Relaxed structures: SnGeS2TeSe

A uniaxial stress strained a sheet of SnGeS2TeSe in its plane, at right angles to a shortest lattice vector. Positive strain is tensile. The atoms and the rest of the lattice relaxed, so that the only stress is the imposed one.

A sheet of SnGeS2TeSe, +1% uniaxial strain in its plane, at right angles to a shortest lattice vector, relaxed in PBE (GPAW):
12
Lattice="0 3.6465 0 -13.1082 0 0 0 0 16.2806" pbc="T T F"
Te -11.892 1.823 6.167
Se -8.572 0 6.552
S -2.264 0 6.688
S -5.549 1.823 6.858
Ge -9.673 1.823 8.034
Sn -0.005 0 8.142
Sn -3.317 1.823 8.137
Ge -6.646 0 8.201
Se -10.779 0 9.542
S -7.767 1.823 9.497
S -1.07 1.823 9.598
Te -4.56 0 10.113

A sheet of SnGeS2TeSe, +2% uniaxial strain in its plane, at right angles to a shortest lattice vector, relaxed in PBE (GPAW):
12
Lattice="0 3.6348 0 -13.238 0 0 0 0 16.2806" pbc="T T F"
Te -12.011 1.817 6.174
Se -8.656 0 6.558
S -2.283 0 6.685
S -5.608 1.817 6.859
Ge -9.766 1.817 8.043
Sn -0.006 0 8.147
Sn -3.35 1.817 8.127
Ge -6.712 0 8.198
Se -10.888 0 9.543
S -7.84 1.817 9.497
S -1.082 1.817 9.596
Te -4.607 0 10.104

A sheet of SnGeS2TeSe, +3% uniaxial strain in its plane, at right angles to a shortest lattice vector, relaxed in PBE (GPAW):
12
Lattice="0 3.6242 0 -13.3677 0 0 0 0 16.2806" pbc="T T F"
Te -12.131 1.812 6.18
Se -8.74 0 6.564
S -2.305 0 6.684
S -5.668 1.812 6.86
Ge -9.857 1.812 8.053
Sn -3.383 1.812 8.119
Ge -6.779 0 8.194
Sn -0.005 0 8.15
Se -10.995 0 9.543
S -7.913 1.812 9.496
S -1.091 1.812 9.592
Te -4.656 0 10.094

A sheet of SnGeS2TeSe, +3% uniaxial strain in its plane, at right angles to a shortest lattice vector, other dimensions held, relaxed in PBE (GPAW):
12
Lattice="0 3.6569 0 -13.3677 0 0 0 0 16.2806" pbc="T T F"
Te -12.127 1.828 6.188
Se -8.744 0 6.568
S -2.31 0 6.691
S -5.668 1.828 6.862
Ge -9.854 1.828 8.054
Sn -3.386 1.828 8.116
Ge -6.781 0 8.193
Sn -0.005 0 8.152
Se -10.992 0 9.541
S -7.911 1.828 9.493
S -1.091 1.828 9.584
Te -4.653 0 10.088
